Relaxed structures from a DFT study of Ta on Ge's site in GeSi (F-43m)

They can include metastable forms and reference structures, such as a clean host or a free molecule. Learned potentials proposed many of the starting structures, and made any amorphous part.

A periodic cell (Ge26Si27Ta, charge +1), relaxed in r2SCAN:
54
Lattice="-8.3202 0 8.3202 0 8.3202 8.3202 -8.3202 8.3202 0" pbc="T T T"
Ge -2.691 2.694 0.036
Ta -7.874 7.801 0.444
Ge -5.572 2.827 2.75
Ge -2.848 0.058 2.824
Ge -0.044 2.838 2.802
Si -4.18 4.194 4.14
Si -6.962 6.979 4.13
Si -9.717 9.731 4.162
Ge -5.497 0.058 5.472
Ge -2.795 2.8 5.522
Ge -0.055 5.499 5.455
Ge -5.57 5.583 5.504
Ge -8.34 8.342 5.538
Ge -8.289 2.696 5.629
Ge -11.079 5.539 5.562
Ge -5.548 11.096 5.553
Si -6.936 4.202 6.91
Si -9.708 6.951 6.931
Si -4.192 6.961 6.908
Si -12.476 9.731 6.921
Si -6.945 9.722 6.926
Si -9.722 12.487 6.914
Ge -5.518 2.836 8.273
Ge -2.865 5.495 8.26
Ge -8.326 5.558 8.315
Ge -11.1 8.342 8.299
Ge -5.567 8.328 8.314
Ge -8.344 11.102 8.296
Si -9.73 4.202 9.707
Si -6.943 6.945 9.697
Si -12.506 6.98 9.679
Si -9.714 9.722 9.695
Si -4.199 9.732 9.699
Si -15.291 9.893 9.669
Si -12.495 12.472 9.726
Si -6.972 12.514 9.67
Si -9.956 15.228 9.717
Ge -11.134 5.584 11.073
Ge -5.56 5.556 11.081
Ge -8.326 8.328 11.074
Ge -13.883 8.38 11.074
Ge -11.089 11.095 11.093
Ge -8.363 13.893 11.075
Si -6.943 9.733 12.444
Si -9.73 6.962 12.451
Si -12.437 9.728 12.526
Si -9.709 12.436 12.529
Si -15.235 12.473 12.467
Si -12.475 15.221 12.486
Ge -11.011 8.329 13.952
Si -15.236 15.226 15.008
Si -12.429 12.433 15.254
Si -9.411 9.464 15.556
Ge -13.883 13.892 16.603

A periodic cell (Ge26Si27Ta, charge -1, atomic moments summing to 1.1 μB), relaxed in r2SCAN:
54
Lattice="-8.3202 0 8.3202 0 8.3202 8.3202 -8.3202 8.3202 0" pbc="T T T"
Ge -5.523 5.522 0
Ge -2.781 0.001 2.782
Ge -5.546 2.773 2.774
Si -6.931 6.947 4.146
Si -4.16 4.173 4.16
Si -9.706 9.716 4.156
Ge -5.54 0 5.542
Ge -2.774 2.772 5.546
Ge -11.094 5.548 5.546
Ge -5.551 5.56 5.544
Ge -8.32 8.321 5.541
Ge -8.32 13.846 5.532
Si -6.928 4.162 6.925
Si -9.703 6.937 6.936
Si -4.151 6.945 6.926
Si -12.484 9.714 6.934
Si -6.932 9.711 6.934
Si -9.71 12.485 6.933
Ge -8.318 5.537 8.321
Ge -2.793 5.525 8.319
Ge -11.098 8.319 8.32
Ge -5.541 8.318 8.321
Ge -13.86 11.099 8.323
Ge -8.32 11.097 8.32
Ta -8.313 16.57 8.327
Si -9.711 4.162 9.714
Si -12.489 6.945 9.712
Si -6.934 6.937 9.707
Si -9.705 9.71 9.707
Si -4.156 9.715 9.707
Si -15.23 9.752 9.73
Si -12.492 12.478 9.697
Si -6.931 12.486 9.708
Si -9.767 15.189 9.76
Ge -11.092 5.558 11.094
Ge -8.32 8.319 11.101
Ge -13.854 8.352 11.104
Ge -16.633 11.1 11.102
Ge -11.091 11.102 11.091
Ge -8.323 13.846 11.11
Ge -13.865 13.867 11.096
Si -9.711 6.945 12.493
Si -12.478 9.725 12.481
Si -6.934 9.716 12.486
Si -15.263 12.48 12.472
Si -9.698 12.479 12.49
Si -12.48 15.273 12.482
Ge -11.102 8.353 13.858
Ge -13.868 11.101 13.868
Ge -8.329 11.1 13.86
Si -9.726 9.747 15.235
Si -15.195 15.186 15.201
Si -12.466 12.475 15.262
Ge -11.099 11.099 16.637

A periodic cell (Ge26Si27Ta, charge -3), relaxed in r2SCAN:
54
Lattice="-8.3202 0 8.3202 0 8.3202 8.3202 -8.3202 8.3202 0" pbc="T T T"
Si -6.931 6.92 4.133
Si -9.699 9.705 4.138
Si -4.151 4.149 4.157
Ge -5.536 5.542 5.546
Ge -8.316 8.297 5.529
Ge -11.093 11.057 5.543
Ge -8.303 13.835 5.565
Si -6.916 4.143 6.923
Si -9.706 6.908 6.922
Si -4.122 6.922 6.935
Si -12.499 9.7 6.933
Si -6.912 9.687 6.92
Si -9.702 12.445 6.926
Ta -8.317 0.097 8.288
Ge -8.31 5.518 8.315
Ge -11.101 8.296 8.309
Ge -5.519 8.296 8.321
Ge -13.842 11.097 8.344
Ge -8.309 11.057 8.314
Ge -5.569 13.84 8.301
Ge -11.034 13.858 8.332
Si -9.707 4.146 9.704
Si -12.499 6.923 9.694
Si -6.918 6.912 9.709
Si -15.216 9.741 9.736
Si -9.708 9.69 9.708
Si -4.123 9.699 9.701
Si -6.921 12.445 9.706
Si -12.46 12.507 9.675
Si -9.61 15.255 9.651
Ge -11.031 16.596 11.045
Ge -11.088 5.541 11.087
Ge -13.86 8.328 11.091
Ge -8.308 8.3 11.104
Ge -16.616 11.095 11.101
Ge -11.092 11.101 11.088
Ge -5.529 11.055 11.093
Ge -8.326 13.836 11.066
Ge -13.827 13.867 11.112
Si -9.695 6.923 12.498
Si -12.481 9.703 12.46
Si -6.925 9.704 12.498
Si -15.26 12.497 12.469
Si -9.69 12.495 12.474
Si -12.472 15.34 12.475
Ge -11.107 8.332 13.838
Ge -8.331 11.102 13.844
Ge -11.115 13.864 13.836
Ge -13.856 11.097 13.851
Ge -13.909 16.595 13.912
Si -9.758 9.754 15.181
Si -12.479 12.494 15.261
Si -15.308 15.227 15.302
Ge -11.101 11.097 16.609

A periodic cell (Ge26Si27Ta, charge -2, atomic moments summing to 0.6 μB), relaxed in r2SCAN:
54
Lattice="-8.3202 0 8.3202 0 8.3202 8.3202 -8.3202 8.3202 0" pbc="T T T"
Ge -8.326 11.114 2.804
Si -6.926 6.948 4.141
Si -9.716 9.707 4.148
Si -4.162 4.17 4.159
Ge -5.55 5.556 5.548
Ge -8.321 8.315 5.535
Ge -11.105 11.076 5.544
Ge -0.015 5.537 5.552
Si -6.931 4.154 6.927
Si -9.707 6.929 6.927
Si -4.15 6.944 6.933
Si -12.498 9.706 6.929
Si -6.929 9.709 6.929
Si -9.717 12.473 6.93
Ta -8.319 0.059 8.309
Ge -8.322 5.53 8.319
Ge -11.099 8.315 8.314
Ge -5.542 8.314 8.326
Ge -13.872 11.077 8.33
Ge -8.32 11.088 8.319
Ge -2.78 11.087 8.305
Ge -11.1 13.847 8.325
Si -9.717 4.156 9.708
Si -12.495 6.947 9.702
Si -6.936 6.929 9.712
Si -9.71 9.71 9.71
Si -4.147 9.71 9.71
Si -12.507 12.486 9.685
Si -6.927 12.48 9.705
Si -9.682 15.22 9.659
Si -15.249 9.756 9.772
Ge -11.097 5.557 11.088
Ge -8.32 8.316 11.106
Ge -13.845 8.36 11.104
Ge -11.094 11.119 11.086
Ge -5.543 11.081 11.093
Ge -13.854 13.873 11.11
Ge -8.314 13.871 11.075
Ge -11.062 16.608 11.059
Si -9.718 6.947 12.495
Si -12.478 9.743 12.479
Si -6.929 9.711 12.494
Si -15.272 12.506 12.484
Si -9.693 12.518 12.463
Si -12.485 15.323 12.477
Ge -8.33 11.122 13.827
Ge -11.109 13.879 13.844
Ge -11.116 8.356 13.857
Ge -13.868 11.116 13.868
Ge -13.903 16.607 13.901
Si -9.726 9.77 15.185
Si -12.46 12.493 15.264
Si -15.29 15.205 15.283
Ge -13.862 13.851 16.627

A periodic cell (Ge26Si27Ta, charge -2, atomic moments summing to 1.4 μB), relaxed in r2SCAN:
54
Lattice="-8.3202 0 8.3202 0 8.3202 8.3202 -8.3202 8.3202 0" pbc="T T T"
Ge -2.765 0.001 2.765
Si -6.935 6.946 4.137
Si -4.162 4.177 4.157
Si -9.707 9.721 4.156
Ge -2.771 2.784 5.55
Ge -5.56 5.555 5.548
Ge -8.32 8.319 5.54
Si -6.934 4.148 6.927
Si -9.713 6.935 6.929
Si -4.148 6.935 6.932
Si -12.486 9.72 6.932
Si -6.929 9.716 6.928
Si -9.703 12.5 6.936
Ge -8.322 5.535 8.318
Ge -11.103 8.318 8.32
Ge -5.542 8.317 8.319
Ge -13.874 11.082 8.337
Ge -8.317 11.099 8.323
Ge -11.091 13.864 8.336
Si -9.708 4.148 9.71
Si -12.501 6.945 9.708
Si -6.931 6.932 9.708
Si -15.223 9.698 9.743
Si -9.713 9.716 9.709
Si -4.157 9.721 9.705
Si -12.495 12.478 9.688
Si -6.937 12.514 9.704
Si -9.71 15.244 9.712
Ge -11.089 5.554 11.083
Ge -13.848 8.347 11.114
Ge -8.32 8.318 11.096
Ge -16.62 11.085 11.095
Ge -11.097 11.107 11.098
Ge -5.554 11.104 11.084
Ge -13.861 13.859 11.1
Ge -8.339 13.871 11.09
Si -9.704 6.936 12.492
Si -12.473 9.722 12.486
Si -6.935 9.723 12.481
Si -15.268 12.48 12.471
Si -9.702 12.491 12.486
Si -12.483 15.291 12.479
Ge -11.112 8.324 13.844
Ge -8.341 11.101 13.848
Ge -5.559 8.322 13.875
Ge -13.858 11.107 13.865
Ge -16.622 13.865 13.871
Ge -11.104 13.859 13.858
Si -9.779 9.753 15.172
Si -12.468 12.487 15.265
Si -15.247 15.243 15.255
Ta -8.352 8.359 16.609
Ge -11.102 11.096 16.623
Ge -13.868 13.868 16.625

A periodic cell (Ge26Si27Ta, atomic moments summing to 0.6 μB), relaxed in r2SCAN:
54
Lattice="-8.3202 0 8.3202 0 8.3202 8.3202 -8.3202 8.3202 0" pbc="T T T"
Ge -2.767 2.784 0.015
Ge -2.796 0.032 2.797
Ge -5.548 2.785 2.773
Ge -0.018 2.804 2.788
Si -6.945 6.945 4.143
Si -4.16 4.178 4.16
Si -9.704 9.723 4.168
Ge -5.526 0.031 5.529
Ge -8.308 2.793 5.543
Ge -2.773 2.785 5.548
Ge -11.091 5.545 5.547
Ge -5.545 5.572 5.534
Ge -8.323 8.32 5.542
Ge -5.545 11.09 5.546
Ge -8.327 13.834 5.53
Si -6.926 4.191 6.92
Si -9.707 6.939 6.932
Si -4.158 6.944 6.937
Si -12.473 9.723 6.938
Si -6.93 9.705 6.929
Si -9.704 12.476 6.944
Ge -5.541 2.799 8.299
Ge -2.811 5.508 8.315
Ge -8.32 5.552 8.32
Ge -11.096 8.32 8.316
Ge -5.544 8.322 8.325
Ge -8.32 11.077 8.319
Ge -5.505 13.819 8.318
Ta -8.293 16.488 8.346
Si -9.718 4.19 9.717
Si -12.486 6.942 9.698
Si -6.933 6.94 9.708
Si -9.709 9.705 9.71
Si -4.166 9.724 9.704
Si -15.269 9.803 9.698
Si -12.5 12.467 9.71
Si -6.936 12.475 9.694
Si -9.821 15.176 9.798
Ge -5.549 5.548 11.094
Ge -11.099 5.571 11.103
Ge -13.878 8.336 11.076
Ge -8.317 8.321 11.099
Ge -11.095 11.091 11.092
Ge -8.319 13.829 11.109
Si -9.7 6.946 12.493
Si -12.48 9.716 12.478
Si -6.936 9.723 12.476
Si -15.251 12.474 12.474
Si -9.709 12.467 12.491
Si -12.481 15.26 12.483
Ge -11.085 8.336 13.88
Si -15.145 15.17 15.161
Si -9.675 9.762 15.279
Si -12.452 12.455 15.251

A periodic cell (Ge26Si27Ta, charge +1), relaxed in r2SCAN:
54
Lattice="-8.3202 0 8.3202 0 8.3202 8.3202 -8.3202 8.3202 0" pbc="T T T"
Ta -1.155 1.202 1.282
Ge -5.487 2.781 2.804
Si -6.879 6.88 4.096
Si -4.094 4.161 4.18
Si -9.681 9.693 4.207
Ge -10.969 5.464 5.521
Ge -5.527 5.51 5.535
Ge -13.729 8.31 5.538
Ge -8.245 8.254 5.514
Ge -5.513 11.015 5.504
Ge -2.784 8.342 5.557
Ge -10.982 11.159 5.563
Si -6.873 4.08 6.912
Si -9.623 6.877 6.918
Si -4.135 6.891 6.914
Si -12.317 9.691 6.885
Si -6.898 9.675 6.922
Si -9.622 12.531 6.996
Ge -13.899 10.857 8.227
Ge -11.089 2.847 8.324
Ge -13.728 5.495 8.345
Ge -8.24 5.483 8.308
Ge -10.99 8.268 8.297
Ge -5.512 8.268 8.301
Ge -8.255 11.069 8.321
Ge -11.133 13.817 8.353
Si -15.345 8.956 8.967
Si -9.643 15.26 9.641
Si -12.337 6.88 9.711
Si -6.894 6.906 9.71
Si -9.635 9.673 9.694
Si -4.157 9.679 9.713
Si -12.539 12.318 9.671
Si -6.856 12.456 9.687
Si -9.667 4.208 9.751
Ge -13.902 8.241 10.906
Ge -8.258 8.3 11.104
Ge -11.078 11.02 11.053
Ge -16.525 11.114 11.117
Ge -13.855 13.781 11.053
Ge -8.292 13.821 11.057
Ge -11.008 5.569 11.183
Ge -11.153 16.58 11.19
Si -12.516 9.633 12.366
Si -9.655 12.373 12.427
Si -6.846 9.662 12.483
Si -12.472 15.093 12.512
Si -9.623 6.973 12.557
Si -15.216 12.555 12.604
Ge -8.271 11.009 13.871
Ge -16.545 14.052 14.076
Si -12.455 12.45 15.166
Si -9.555 9.547 15.334
Si -15.025 15.477 15.524

A periodic cell (Ge26Si27Ta, atomic moments summing to 0.6 μB), relaxed in r2SCAN:
54
Lattice="-8.3202 0 8.3202 0 8.3202 8.3202 -8.3202 8.3202 0" pbc="T T T"
Ge -2.814 0.048 2.802
Ge -0.013 2.787 2.79
Ge -2.773 5.555 2.78
Si -6.931 6.944 4.145
Si -4.161 4.166 4.157
Si -9.701 9.715 4.173
Ge -5.528 0.045 5.527
Ge -8.32 2.792 5.541
Ge -2.778 2.772 5.548
Ge -11.082 5.555 5.54
Ge -5.545 5.555 5.538
Ge -8.314 8.316 5.544
Ge -8.332 13.839 5.535
Si -6.925 4.168 6.925
Si -9.691 6.931 6.936
Si -4.162 6.943 6.934
Si -12.469 9.714 6.946
Si -6.934 9.712 6.931
Si -9.716 12.477 6.936
Ge -11.084 2.778 8.326
Ge -5.545 2.777 8.312
Ge -13.83 5.512 8.319
Ge -8.312 5.534 8.323
Ge -2.822 5.501 8.31
Ge -11.082 8.313 8.318
Ge -5.554 8.316 8.32
Ge -8.327 11.088 8.315
Ta -8.29 16.487 8.359
Si -9.709 4.172 9.715
Si -12.477 6.942 9.706
Si -6.939 6.935 9.707
Si -9.706 9.71 9.709
Si -4.177 9.727 9.693
Si -15.261 9.765 9.716
Si -12.513 12.465 9.708
Si -6.94 12.483 9.691
Si -9.855 15.206 9.774
Ge -5.556 5.549 11.097
Ge -13.853 8.344 11.097
Ge -8.32 8.319 11.097
Ge -11.086 11.108 11.087
Ge -5.556 11.105 11.085
Ge -8.319 13.871 11.076
Si -9.703 6.943 12.49
Si -12.463 9.732 12.489
Si -6.946 9.728 12.472
Si -15.257 12.475 12.476
Si -9.693 12.492 12.475
Si -12.489 15.264 12.485
Ge -11.079 8.339 13.885
Ge -13.865 11.101 13.873
Si -15.15 15.184 15.164
Si -9.663 9.747 15.284
Si -12.446 12.47 15.252

A periodic cell (Ge26Si27Ta, atomic moments summing to 0.6 μB), relaxed in r2SCAN:
54
Lattice="-8.3202 0 8.3202 0 8.3202 8.3202 -8.3202 8.3202 0" pbc="T T T"
Ge -2.761 2.74 0.044
Ta -8.259 8.149 0.111
Ge -2.831 0.014 2.844
Ge -0.029 2.807 2.828
Ge -2.79 5.554 2.8
Ge -5.565 8.322 2.766
Si -6.961 6.936 4.148
Si -4.184 4.167 4.173
Si -9.726 9.713 4.194
Ge -5.573 5.558 5.547
Ge -8.325 2.759 5.572
Ge -2.806 2.77 5.57
Ge -13.869 8.32 5.58
Ge -8.339 8.306 5.555
Ge -2.773 8.323 5.589
Ge -5.55 11.065 5.568
Ge -8.341 13.831 5.57
Si -6.946 4.174 6.939
Si -9.72 6.923 6.946
Si -4.181 6.931 6.945
Si -6.947 9.688 6.947
Si -12.499 9.71 6.971
Si -9.731 12.465 6.964
Ge -5.552 2.801 8.335
Ge -8.333 5.539 8.342
Ge -2.827 5.508 8.334
Ge -11.11 8.303 8.334
Ge -5.562 8.304 8.344
Ge -8.342 11.065 8.332
Ge -5.491 13.773 8.33
Si -9.728 4.171 9.738
Si -12.497 6.919 9.712
Si -6.945 6.923 9.736
Si -9.722 9.686 9.727
Si -4.184 9.705 9.732
Si -6.941 12.446 9.709
Si -12.505 12.467 9.732
Si -15.263 9.835 9.757
Si -9.876 15.183 9.816
Ge -8.336 8.301 11.123
Ge -11.107 11.075 11.107
Ge -5.571 11.075 11.125
Ge -8.332 13.833 11.094
Ge -13.884 13.852 11.133
Si -9.718 6.928 12.521
Si -12.483 9.692 12.5
Si -6.953 9.692 12.512
Si -9.704 12.448 12.496
Si -15.27 12.467 12.523
Si -12.499 15.242 12.533
Ge -11.089 13.832 13.883
Si -15.157 15.132 15.216
Si -9.659 9.703 15.324
Si -12.439 12.414 15.274

A periodic cell (Ge26Si27Ta, charge -2, atomic moments summing to 0.6 μB), relaxed in r2SCAN:
54
Lattice="-8.3202 0 8.3202 0 8.3202 8.3202 -8.3202 8.3202 0" pbc="T T T"
Ge -5.677 8.165 2.624
Ge -0.204 2.664 2.702
Si -4.174 4.179 4.136
Si -6.991 6.869 4.133
Si -9.827 9.665 4.17
Ge -2.769 2.813 5.543
Ge -5.523 5.591 5.538
Ge -8.359 8.293 5.513
Ge -5.611 11.041 5.466
Si -6.955 4.18 6.841
Si -12.458 9.664 6.808
Si -9.747 6.882 6.878
Si -4.093 6.954 6.927
Si -6.968 9.69 6.91
Si -9.708 12.566 6.924
Ge -5.61 2.663 8.107
Ge -8.341 5.517 8.287
Ge -11.11 8.29 8.27
Ge -5.553 8.303 8.287
Ge -8.351 11.1 8.282
Ge -10.999 13.958 8.383
Ta -15.997 8.995 8.958
Si -12.488 6.864 9.637
Si -12.537 12.424 9.592
Si -9.501 15.528 9.61
Si -9.785 4.178 9.672
Si -6.956 6.923 9.676
Si -9.721 9.689 9.665
Si -4.182 9.718 9.686
Si -6.967 12.516 9.661
Si -14.507 10.538 10.445
Ge -5.608 5.454 11.028
Ge -2.817 8.263 11.046
Ge -11.166 11.041 11.02
Ge -8.417 13.872 11.032
Ge -11.089 5.587 11.106
Ge -8.343 8.303 11.081
Ge -5.581 11.121 11.052
Si -12.56 9.631 12.393
Si -15.363 12.423 12.419
Si -9.771 12.439 12.404
Si -12.557 15.21 12.399
Si -9.703 6.951 12.539
Si -6.947 9.72 12.453
Ge -5.589 8.266 13.822
Ge -8.376 11.084 13.835
Ge -11.159 13.824 13.792
Ge -11.035 8.416 13.914
Ge -16.568 13.958 13.956
Si -12.54 12.434 15.181
Si -9.498 9.654 15.451
Si -15.34 15.526 15.461
Ge -13.914 13.869 16.533
Ge -11.114 11.077 16.579

A periodic cell (Ge63Si64Ta, charge +1), relaxed in r2SCAN:
128
Lattice="-11.0936 0 11.0936 0 11.0936 11.0936 -11.0936 11.0936 0" pbc="T T T"
Ge -2.674 2.673 0.018
Ge -5.529 5.529 0.002
Ta -10.632 10.633 0.461
Ge -2.847 0.032 2.845
Ge -5.558 2.786 2.776
Ge -0.033 2.846 2.846
Ge -8.326 5.559 2.768
Ge -2.786 5.557 2.776
Ge -5.558 8.326 2.766
Si -4.164 4.164 4.16
Si -6.938 6.939 4.155
Si -9.722 9.722 4.154
Si -12.482 12.48 4.18
Ge -5.546 0.009 5.547
Ge -8.317 2.786 5.536
Ge -0.01 5.547 5.548
Ge -5.552 5.552 5.542
Ge -8.328 8.327 5.534
Ge -2.787 8.318 5.536
Ge -2.781 2.78 5.552
Ge -11.092 5.529 5.566
Ge -13.866 8.312 5.567
Ge -11.097 11.097 5.561
Ge -5.528 11.091 5.566
Ge -8.311 13.866 5.567
Si -6.934 4.164 6.93
Si -9.71 6.94 6.927
Si -4.164 6.934 6.93
Si -12.477 9.702 6.944
Si -6.941 9.71 6.927
Si -15.251 12.478 6.936
Si -9.703 12.477 6.945
Si -12.479 15.25 6.936
Ge -8.248 0.032 8.246
Ge -0.034 8.248 8.245
Ge -5.542 2.78 8.313
Ge -13.845 5.514 8.343
Ge -2.781 5.541 8.313
Ge -8.318 5.557 8.308
Ge -16.62 8.312 8.32
Ge -11.09 8.316 8.328
Ge -5.559 8.318 8.308
Ge -13.865 11.095 8.323
Ge -8.317 11.091 8.328
Ge -5.512 13.845 8.343
Ge -11.095 13.865 8.323
Ge -8.31 16.621 8.322
Ge -11.075 2.674 8.421
Ge -2.674 11.074 8.42
Si -9.702 4.172 9.698
Si -12.472 6.925 9.715
Si -6.937 6.935 9.707
Si -15.243 9.702 9.71
Si -9.705 9.704 9.712
Si -4.174 9.701 9.697
Si -18.007 12.481 9.705
Si -12.477 12.477 9.71
Si -6.926 12.473 9.714
Si -9.703 15.244 9.71
Si -15.251 15.25 9.708
Si -12.483 18.007 9.705
Ge -8.248 2.847 11.061
Ge -11.083 5.545 11.105
Ge -5.546 5.547 11.084
Ge -2.849 8.248 11.06
Ge -13.859 8.317 11.097
Ge -8.319 8.319 11.098
Ge -16.627 11.097 11.091
Ge -11.091 11.092 11.097
Ge -5.546 11.085 11.103
Ge -13.865 13.865 11.092
Ge -8.318 13.861 11.097
Ge -11.097 16.629 11.091
Si -12.489 4.171 12.486
Si -15.259 6.94 12.477
Si -9.7 6.934 12.487
Si -18.033 9.721 12.465
Si -12.475 9.704 12.482
Si -6.933 9.702 12.486
Si -15.243 12.478 12.485
Si -9.704 12.476 12.483
Si -4.172 12.489 12.486
Si -20.791 12.707 12.489
Si -12.478 15.244 12.485
Si -17.989 15.276 12.502
Si -6.941 15.26 12.477
Si -15.276 17.99 12.502
Si -9.721 18.033 12.466
Si -12.707 20.793 12.486
Ge -19.445 11.107 13.836
Ge -11.108 19.448 13.834
Ge -11.09 8.32 13.869
Ge -13.859 11.091 13.871
Ge -8.319 11.091 13.869
Ge -16.621 13.866 13.877
Ge -11.091 13.861 13.87
Ge -19.407 16.643 13.874
Ge -13.866 16.621 13.877
Ge -16.643 19.407 13.874
Si -15.26 9.71 15.246
Si -9.71 15.26 15.247
Si -12.48 6.936 15.251
Si -9.701 9.701 15.255
Si -18.023 12.493 15.258
Si -12.473 12.473 15.261
Si -6.935 12.479 15.251
Si -15.233 15.233 15.287
Si -20.779 15.276 15.291
Si -18.015 18.015 15.265
Si -12.493 18.025 15.257
Si -15.277 20.779 15.29
Ge -11.084 11.085 16.642
Ge -19.407 19.407 16.637
Ge -13.844 13.845 16.676
Ge -16.629 16.628 16.652
Si -12.49 9.702 18.014
Si -9.701 12.49 18.015
Si -17.993 15.233 18.047
Si -20.778 17.99 18.005
Si -15.234 17.994 18.046
Si -17.99 20.779 18.004
Si -15.195 12.45 18.086
Si -12.451 15.195 18.086
Si -20.798 20.796 20.574
Si -15.195 15.196 20.83
Si -18.024 18.026 20.787
Si -12.21 12.208 21.07
Ge -19.448 19.448 22.173

A periodic cell (Ge63Si64Ta, charge -1, atomic moments summing to 1.1 μB), relaxed in r2SCAN:
128
Lattice="-11.0936 0 11.0936 0 11.0936 11.0936 -11.0936 11.0936 0" pbc="T T T"
Ta 0 0.001 -0.001
Ge -5.545 5.545 0.002
Ge -8.307 11.096 2.787
Si -4.159 4.159 4.158
Si -6.933 6.934 4.159
Si -9.709 9.709 4.16
Si -12.478 12.476 4.154
Ge -5.547 0.004 5.547
Ge -11.092 5.545 5.549
Ge -5.547 5.546 5.546
Ge -0.002 5.545 5.545
Ge -8.323 8.325 5.545
Ge -11.097 11.093 5.549
Ge -5.548 11.093 5.547
Ge -13.863 13.863 5.542
Si -6.934 4.159 6.934
Si -9.703 6.933 6.933
Si -4.16 6.934 6.933
Si -12.484 9.703 6.933
Si -6.933 9.705 6.933
Si -15.253 12.485 6.934
Si -9.704 12.482 6.929
Si -12.483 15.253 6.933
Ge -8.324 5.543 8.324
Ge -2.772 5.549 8.322
Ge -11.094 8.319 8.32
Ge -5.545 8.324 8.322
Ge -13.868 11.095 8.32
Ge -8.319 11.096 8.319
Ge -2.788 11.096 8.307
Ge -16.646 13.863 8.325
Ge -11.092 13.867 8.318
Si -9.709 4.157 9.71
Si -12.483 6.931 9.704
Si -6.933 6.933 9.702
Si -15.254 9.703 9.704
Si -9.706 9.707 9.705
Si -4.159 9.708 9.709
Si -18.033 12.476 9.709
Si -12.481 12.483 9.706
Si -6.928 12.482 9.704
Si -15.255 15.253 9.703
Si -9.706 15.255 9.706
Si -12.48 18.028 9.708
Ge -11.094 5.548 11.095
Ge -5.549 5.545 11.092
Ge -13.868 8.319 11.094
Ge -8.32 8.319 11.092
Ge -16.639 11.093 11.091
Ge -11.094 11.095 11.094
Ge -5.548 11.093 11.097
Ge -19.399 13.882 11.1
Ge -13.87 13.867 11.095
Ge -8.318 13.867 11.092
Ge -11.094 16.641 11.094
Ge -13.884 19.398 11.098
Si -12.478 4.155 12.478
Si -15.254 6.933 12.484
Si -9.704 6.931 12.483
Si -18.028 9.708 12.477
Si -12.482 9.707 12.482
Si -6.934 9.703 12.483
Si -20.756 12.523 12.523
Si -15.258 12.482 12.483
Si -9.706 12.484 12.48
Si -4.154 12.476 12.478
Si -18.018 15.262 12.474
Si -12.481 15.255 12.481
Si -6.932 15.253 12.483
Si -15.263 18.015 12.47
Si -9.706 18.028 12.48
Si -12.524 20.752 12.523
Ge -13.863 5.543 13.863
Ge -16.643 8.325 13.864
Ge -11.095 8.319 13.867
Ge -13.868 11.096 13.869
Ge -8.32 11.096 13.867
Ge -22.181 13.882 13.882
Ge -16.646 13.869 13.872
Ge -11.096 13.867 13.87
Ge -5.543 13.862 13.862
Ge -19.412 16.636 13.87
Ge -13.867 16.646 13.867
Ge -8.322 16.641 13.865
Ge -16.634 19.412 13.867
Ge -11.097 19.398 13.883
Ge -13.882 22.177 13.881
Si -12.485 6.933 15.254
Si -15.254 9.706 15.254
Si -9.704 9.703 15.253
Si -18.02 12.469 15.261
Si -12.483 12.482 15.259
Si -6.934 12.485 15.254
Si -20.807 15.261 15.263
Si -15.253 15.256 15.252
Si -9.704 15.253 15.255
Si -18.027 18.03 15.252
Si -12.47 18.016 15.262
Si -15.264 20.808 15.265
Ge -13.864 8.325 16.643
Ge -11.091 11.092 16.639
Ge -19.409 13.869 16.636
Ge -13.873 13.87 16.645
Ge -8.326 13.863 16.645
Ge -16.641 16.642 16.64
Ge -19.414 19.411 16.647
Ge -13.867 19.411 16.634
Si -12.478 9.708 18.029
Si -15.261 12.47 18.019
Si -9.709 12.476 18.032
Si -18.028 15.256 18.028
Si -12.474 15.261 18.017
Si -20.811 18.016 18.018
Si -15.254 18.03 18.027
Si -18.016 20.807 18.016
Ge -16.635 13.869 19.409
Ge -11.099 13.883 19.399
Ge -19.414 16.646 19.414
Ge -13.87 16.636 19.411
Ge -22.184 19.398 19.399
Ge -16.647 19.411 19.414
Ge -19.4 22.177 19.399
Si -12.523 12.523 20.756
Si -15.263 15.262 20.807
Si -18.018 18.016 20.811
Si -20.758 20.754 20.757
Ge -13.882 13.881 22.18
Ge -19.399 19.399 22.183
